Relaxed structures: VNbC2

Films of VNbC2 with (110) faces were cut to different thicknesses. Each has the bulk's composition, and bare surfaces. Indices refer to the conventional cell of the ordered crystal (P4/mmm). On the cubic axes of the simpler crystal in which Nb and V aren't told apart, (110) is of the type {100}. The in-plane lattice was held at the bulk's, and all atoms relaxed.

The (110) surface of VNbC2 (P4/mmm), 4.4 Å film, relaxed in PBE (VASP):
8
Lattice="4.3335 0 0 0 4.3534 0 0 0 15.1765" pbc="T T F"
C 0 0 6.492
C 2.167 2.177 6.513
Nb 0 2.177 6.563
V 2.167 0 6.663
V 2.167 2.177 8.514
Nb 0 0 8.614
C 2.167 0 8.664
C 0 2.177 8.685

The (110) surface of VNbC2 (P4/mmm), 6.5 Å film, relaxed in PBE (VASP):
12
Lattice="4.3335 0 0 0 4.3534 0 0 0 17.3531" pbc="T T F"
C 0 0 6.43
C 2.167 2.177 6.493
Nb 0 2.177 6.61
V 2.167 0 6.701
Nb 0 0 8.677
C 2.167 0 8.677
C 0 2.177 8.677
V 2.167 2.177 8.677
V 2.167 0 10.652
Nb 0 2.177 10.743
C 0 0 10.923
C 2.167 2.177 10.86

The (110) surface of VNbC2 (P4/mmm), 8.7 Å film, relaxed in PBE (VASP):
16
Lattice="4.3335 0 0 0 4.3534 0 0 0 19.5296" pbc="T T F"
C 0 0 6.452
C 2.167 2.177 6.525
Nb 0 2.177 6.598
V 2.167 0 6.708
C 2.167 0 8.646
C 0 2.177 8.632
Nb 0 0 8.732
V 2.167 2.177 8.74
V 2.167 0 10.79
Nb 0 2.177 10.798
C 0 0 10.898
C 2.167 2.177 10.884
V 2.167 2.177 12.822
Nb 0 0 12.932
C 2.167 0 13.005
C 0 2.177 13.078
